Relaxed structures: CaSc2Pt3

In CaSc2Pt3, one Ca atom in 4 was replaced by Sr, Y or Cd. All runs used one cell of 24 atoms, in which the atoms and the lattice relaxed.

Sr substituting for Ca in CaSc2Pt3 (P4/mmm), 1 in 4, relaxed in r2SCAN:
{"group": "I4/mmm", "cell": {"a": 6.616, "c": 20.891}, "sites": [["Ca", "2b", 0, 0, 0.5], ["Ca", "4c", 0, 0.5, 0], ["Pt", "8f", 0.25, 0.25, 0.25], ["Pt", "16m", 0.2456, 0.2456, 0.3989], ["Sc", "4e", 0, 0, 0.1692], ["Sc", "4e", 0, 0, 0.329], ["Sc", "8g", 0, 0.5, 0.1698], ["Sr", "2a", 0, 0, 0]]}

Sr substituting for Ca in CaSc2Pt3 (P4/mmm), 1 in 4, relaxed in PBEsol:
{"group": "I4/mmm", "cell": {"a": 6.554, "c": 20.768}, "sites": [["Ca", "2b", 0, 0, 0.5], ["Ca", "4c", 0, 0.5, 0], ["Pt", "8f", 0.25, 0.25, 0.25], ["Pt", "16m", 0.2459, 0.2459, 0.3992], ["Sc", "4e", 0, 0, 0.1692], ["Sc", "4e", 0, 0, 0.329], ["Sc", "8g", 0, 0.5, 0.1698], ["Sr", "2a", 0, 0, 0]]}

Sr substituting for Ca in CaSc2Pt3 (P4/mmm), 1 in 4, relaxed in HSE06:
{"group": "I4/mmm", "cell": {"a": 6.611, "c": 21.047}, "sites": [["Ca", "2b", 0, 0, 0.5], ["Ca", "4c", 0, 0.5, 0], ["Pt", "8f", 0.25, 0.25, 0.25], ["Pt", "16m", 0.246, 0.246, 0.3982], ["Sc", "4e", 0, 0, 0.1694], ["Sc", "4e", 0, 0, 0.329], ["Sc", "8g", 0, 0.5, 0.17], ["Sr", "2a", 0, 0, 0]]}

Y substituting for Ca in CaSc2Pt3 (P4/mmm), 1 in 4, relaxed in r2SCAN:
{"group": "I4/mmm", "cell": {"a": 6.614, "c": 20.604}, "sites": [["Ca", "2b", 0, 0, 0.5], ["Ca", "4c", 0, 0.5, 0], ["Pt", "8f", 0.25, 0.25, 0.25], ["Pt", "16m", 0.2443, 0.2443, 0.0981], ["Sc", "4e", 0, 0, 0.1716], ["Sc", "4e", 0, 0, 0.3323], ["Sc", "8g", 0, 0.5, 0.1693], ["Y", "2a", 0, 0, 0]]}

Y substituting for Ca in CaSc2Pt3 (P4/mmm), 1 in 4, relaxed in PBEsol:
{"group": "I4/mmm", "cell": {"a": 6.556, "c": 20.474}, "sites": [["Ca", "2b", 0, 0, 0.5], ["Ca", "4c", 0, 0.5, 0], ["Pt", "8f", 0.25, 0.25, 0.25], ["Pt", "16m", 0.2442, 0.2442, 0.0979], ["Sc", "4e", 0, 0, 0.1717], ["Sc", "4e", 0, 0, 0.3324], ["Sc", "8g", 0, 0.5, 0.1693], ["Y", "2a", 0, 0, 0]]}

Y substituting for Ca in CaSc2Pt3 (P4/mmm), 1 in 4, relaxed in HSE06:
{"group": "I4/mmm", "cell": {"a": 6.609, "c": 20.738}, "sites": [["Ca", "2b", 0, 0, 0.5], ["Ca", "4c", 0, 0.5, 0], ["Pt", "8f", 0.25, 0.25, 0.25], ["Pt", "16m", 0.2436, 0.2436, 0.0989], ["Sc", "4e", 0, 0, 0.1718], ["Sc", "4e", 0, 0, 0.3322], ["Sc", "8g", 0, 0.5, 0.1695], ["Y", "2a", 0, 0, 0]]}

Cd substituting for Ca in CaSc2Pt3 (P4/mmm), 1 in 4, relaxed in r2SCAN:
{"group": "I4/mmm", "cell": {"a": 6.544, "c": 20.718}, "sites": [["Ca", "2b", 0, 0, 0.5], ["Ca", "4c", 0, 0.5, 0], ["Cd", "2a", 0, 0, 0], ["Pt", "8f", 0.25, 0.25, 0.25], ["Pt", "16m", 0.2462, 0.2462, 0.097], ["Sc", "4e", 0, 0, 0.1685], ["Sc", "4e", 0, 0, 0.3329], ["Sc", "8g", 0, 0.5, 0.1686]]}

Cd substituting for Ca in CaSc2Pt3 (P4/mmm), 1 in 4, relaxed in PBEsol:
{"group": "I4/mmm", "cell": {"a": 6.486, "c": 20.579}, "sites": [["Ca", "2b", 0, 0, 0.5], ["Ca", "4c", 0, 0.5, 0], ["Cd", "2a", 0, 0, 0], ["Pt", "8f", 0.25, 0.25, 0.25], ["Pt", "16m", 0.246, 0.246, 0.0967], ["Sc", "4e", 0, 0, 0.1687], ["Sc", "4e", 0, 0, 0.3329], ["Sc", "8g", 0, 0.5, 0.1686]]}

Cd substituting for Ca in CaSc2Pt3 (P4/mmm), 1 in 4, relaxed in HSE06:
{"group": "I4/mmm", "cell": {"a": 6.537, "c": 20.893}, "sites": [["Ca", "2b", 0, 0, 0.5], ["Ca", "4c", 0, 0.5, 0], ["Cd", "2a", 0, 0, 0], ["Pt", "8f", 0.25, 0.25, 0.25], ["Pt", "16m", 0.2461, 0.2461, 0.098], ["Sc", "4e", 0, 0, 0.169], ["Sc", "4e", 0, 0, 0.3325], ["Sc", "8g", 0, 0.5, 0.1689]]}
